Crystal record: Co5Ni2 (C2/m)

The starting structure is a calculated one from the Alexandria database (agm005531742).

How was it computed?
The geometry is from PBEsol (VASP, 500 eV cutoff) under symmetry constraints. Single-point runs followed with r2SCAN (VASP). Values from the machine-learned potential SevenNet-0 follow a separate relaxation.

Computing times, on virtual CPUs of a shared Intel Xeon server
Method | k-points | One run
PBEsol (VASP) | 12×12×7 | not given
r2SCAN (VASP) | 12×12×7 | not given
SevenNet-0 | n/a | under 1 s on 1 CPU
PBEsol+DMFT (w2dynamics) | 10×10×6 | 9.9 min on 16 CPUs
One run is the wall time to compute the 7-atom cell from scratch, at fixed geometry with those k-points, plus any analysis of its bands, orbitals and charges, which differs between methods. DMFT's k-points and times are for primitive cells, which can have fewer atoms, and one run covers its bands and all the iterations of its loop.

The density of states is a broadened average over interpolated bands, and can be 20% or more from the value at the Fermi level itself. Bulk Co5Ni2 was computed with parallel spins. At its relaxed geometry under PBEsol, the lower of two antiparallel starts ends about 80 meV per magnetic atom higher, and no other order was tried.

Where are the atoms?
data_Co5Ni2
_symmetry_space_group_name_H-M 'C2/m'
_symmetry_Int_Tables_number 12
_cell_length_a 7.706
_cell_length_b 3.484
_cell_length_c 5.466
_cell_angle_alpha 90
_cell_angle_beta 98.41
_cell_angle_gamma 90
loop_
_atom_site_label
_atom_site_fract_x
_atom_site_fract_y
_atom_site_fract_z
Co1 0 0 0
Co2 0.1437 0 0.4285
Co3 0.7138 0 0.1447
Ni1 0.4281 0 0.2841

What does the calculation predict?
Property | Method and value
Formation energy (eV/atom) | PBEsol gives 0.005, SevenNet-0 gives 0.021
Spin moment per atom (μB) | PBEsol gives 1.34, r2SCAN gives 1.48
Volume per atom (Å³) | PBEsol gives 10.37, SevenNet-0 gives 10.91
Bulk modulus (GPa) | SevenNet-0 gives 160
Density of states at E_F (states/eV per atom) | PBEsol gives 1.00, r2SCAN gives 0.81

It has no band gap in PBEsol, and the states at the Fermi level are mainly Co d and Ni d. Dynamical mean-field theory (PBEsol+DMFT in w2dynamics; U = 7.3 eV and J = 0.88 eV on Co d; U = 8.5 eV and J = 0.93 eV on Ni d) describes the paramagnet at 600 K. Such results depend on U and J. The paramagnet is a Fermi liquid. It has a mass enhancement of 2.3 and unscreened d moments of up to 0.8 μB.

What is known of its stability?
At 0 K, SevenNet-0 finds no imaginary vibration in a supercell of 56 atoms.